Relaxed structures: MoRe

The crystal structure of MoRe was changed from Cmm2 to CuPt type, Cmmm or CsCl type. The composition was held, and the atoms and the lattice relaxed within each structure's symmetry.

MoRe (R-3m), relaxed in PBE (GPAW):
{"group": "R-3m", "cell": {"a": 2.79, "c": 13.716}, "sites": [["Mo", "3b", 0, 0, 0.5], ["Re", "3a", 0, 0, 0]]}

MoRe (Cmmm), relaxed in PBE (GPAW):
{"group": "Cmmm", "cell": {"a": 3.131, "b": 4.427, "c": 4.432}, "sites": [["Mo", "2a", 0, 0, 0], ["Re", "2c", 0, 0.5, 0.5]]}
